Computed properties of CsAlS2 (Fd-3m)

CsAlS2 was built from RbAlO2 (Fd-3m) by replacing Rb by Cs, then replacing O by S.

How was it computed?
Structure relaxed by PBEsol in the program VASP. Also run on that structure: TPSS (Quantum ESPRESSO).

Computing times, on virtual CPUs of a shared server
Method | k-points | One run
PBEsol (VASP) | 6×6×6 | not given
TPSS (Quantum ESPRESSO) | 6×6×6 | 15 min on 12 CPUs
One run is the wall time to compute the 8-atom cell from scratch, at fixed geometry with those k-points, plus any analysis of its bands, orbitals and charges, which differs between methods.

A machine-learned potential finds that this structure, once disturbed, distorts and gains at least 153 meV per atom. The formation energy's elemental references include the S8 molecule.

Where are the atoms?
The crystal is cubic (Fd-3m). Its primitive cell in extended XYZ format, in Å:
8
Lattice="0 5.0564 5.0564 5.0564 0 5.0564 5.0564 5.0564 0" pbc="T T T"
S 3.792 3.792 1.264
S 3.792 1.264 3.792
S 1.264 1.264 1.264
S 1.264 3.792 3.792
Al 0 0 0
Al 2.528 2.528 2.528
Cs 7.585 7.585 7.585
Cs 5.056 5.056 5.056

What is known of its stability?
At 0 K, PBEsol finds it unstable, with imaginary vibration at the zone centre (down to 137i cm⁻¹).

What does the calculation predict?
Property | Method and value
Band gap (eV) | PBEsol gives 1.88, TPSS gives 2.39
Formation energy (eV/atom) | PBEsol gives −1.074
Volume per atom (Å³) | PBEsol gives 32.32
Bulk modulus (GPa) | PBEsol gives 40
Harmonic-mean electron mass (m_e) | PBEsol gives 0.329, TPSS gives 0.357
Mean electronic permittivity | PBEsol gives 3.92
Shear modulus (GPa) | PBEsol gives 12
Highest TO phonon at Γ (cm⁻¹) | PBEsol gives 509

In PBEsol the gap is nearly direct; the valence edge is mainly S p; the conduction edge is mainly Al s.